Relaxed structures: Pb2NbRuO6

Biaxial strain was applied to Pb2NbRuO6 in the (001) plane. Positive strain is tensile. The atoms and the rest of the lattice relaxed, so that the only stress is the imposed one.

Pb2NbRuO6 (P4/mmm), -0.75% biaxial strain in the (001) plane, spin-polarized, relaxed in PBE (VASP):
{"group": "P4/mmm", "cell": {"a": 4.023, "c": 8.058}, "sites": [["Nb", "1a", 0, 0, 0], ["O", "2e", 0, 0.5, 0.5], ["O", "2f", 0, 0.5, 0], ["O", "2g", 0, 0, 0.2459], ["Pb", "2h", 0.5, 0.5, 0.276], ["Ru", "1b", 0, 0, 0.5]]}

Pb2NbRuO6 (P4/mmm), -1.5% biaxial strain in the (001) plane, spin-polarized, relaxed in PBE (VASP):
{"group": "P4/mmm", "cell": {"a": 3.992, "c": 8.098}, "sites": [["Nb", "1a", 0, 0, 0], ["O", "2e", 0, 0.5, 0.5], ["O", "2f", 0, 0.5, 0], ["O", "2g", 0, 0, 0.246], ["Pb", "2h", 0.5, 0.5, 0.2761], ["Ru", "1b", 0, 0, 0.5]]}

Pb2NbRuO6 (P4/mmm), -2.25% biaxial strain in the (001) plane, spin-polarized, relaxed in PBE (VASP):
{"group": "P4/mmm", "cell": {"a": 3.962, "c": 8.14}, "sites": [["Nb", "1a", 0, 0, 0], ["O", "2e", 0, 0.5, 0.5], ["O", "2f", 0, 0.5, 0], ["O", "2g", 0, 0, 0.246], ["Pb", "2h", 0.5, 0.5, 0.2762], ["Ru", "1b", 0, 0, 0.5]]}

Pb2NbRuO6 (P4/mmm), -2.25% biaxial strain in the (001) plane, other dimensions held, spin-polarized, relaxed in PBE (VASP):
{"group": "P4/mmm", "cell": {"a": 3.962, "c": 8.02}, "sites": [["Nb", "1a", 0, 0, 0], ["O", "2e", 0, 0.5, 0.5], ["O", "2f", 0, 0.5, 0], ["O", "2g", 0, 0, 0.2466], ["Pb", "2h", 0.5, 0.5, 0.2747], ["Ru", "1b", 0, 0, 0.5]]}
